Tetragonal CdPb2SeTe2 from first principles

This crystal was built from CdHg2SeTe2 (I-4m2; itself made from HgTe by substitution) by replacing Hg by Pb.

How was it computed?
The geometry is from r2SCAN (our DFT code, 500 eV cutoff) under symmetry constraints. Values from the hybrid HSE06 (our DFT code), PBEsol (VASP) and PBEsol+SOC (our DFT code) follow a separate relaxation.

Computing times, on virtual CPUs of a shared Intel Xeon server
Method | k-points | One run
r2SCAN (our DFT code) | 5×5×5 | 1.8 min on 1 CPU
r2SCAN (VASP) | 5×5×5 | not given
PBEsol (VASP) | 5×5×5 | not given
PBEsol+SOC (our DFT code) | 5×5×5 | 1.7 min on 1 CPU
LAK (VASP) | 5×5×5 | not given
TASK (VASP) | 5×5×5 | not given
HSEsol (VASP) | 3×3×3 | not given
HSE06 (our DFT code) | 4×4×4 | 2.3 min on 2 CPUs
One run is the wall time to compute the 6-atom cell from scratch, at fixed geometry with those k-points, plus any analysis of its bands, orbitals and charges, which differs between methods. Semilocal runs correct the energies, forces and stresses of HSE06 (our DFT code) for a coarse k-mesh, and a single run's time leaves them out.

A machine-learned potential finds that this structure, once disturbed, distorts and gains at least 71 meV per atom. The HSE06 k-mesh is coarse, which can put its gap about 0.1 eV off.

Where are the atoms?
The crystal is tetragonal (I-4m2). Its primitive cell in fractional coordinates:
a, b, c = 4.802, 4.802, 11.175 Å; α, β, γ = 102.41°, 77.59°, 90°
Se 0.25 0.25 0.5
Cd 0 0 0
Te 0.9268 0.5732 0.1465
Te 0.5732 0.9268 0.8535
Pb 0.6687 0.3313 0.6627
Pb 0.3313 0.6687 0.3373

Cd has 4 Te at 2.86 Å.

What does the calculation predict?
Band gap (eV): r2SCAN gives 1.21, HSE06 gives 1.45, PBEsol gives 0.89, PBEsol+SOC gives 0.59
Formation energy (eV/atom): r2SCAN gives −0.402, HSE06 gives −0.390, PBEsol gives −0.228, PBEsol+SOC gives −0.181
Volume per atom (Å³): r2SCAN gives 40.92, HSE06 gives 41.07, PBEsol gives 39.73, PBEsol+SOC gives 39.64
Highest TO phonon at Γ (cm⁻¹): r2SCAN gives 143, PBEsol gives 143, PBEsol+SOC gives 139

In r2SCAN the gap is direct; the valence edge is mainly Te p and Se p; the conduction edge is mainly Pb p. TASK in the program VASP disagrees on the band gap, giving 2.14 eV.

What is known of its stability?
At 0 K, r2SCAN finds it unstable, with imaginary vibration at the zone centre (down to 28i cm⁻¹).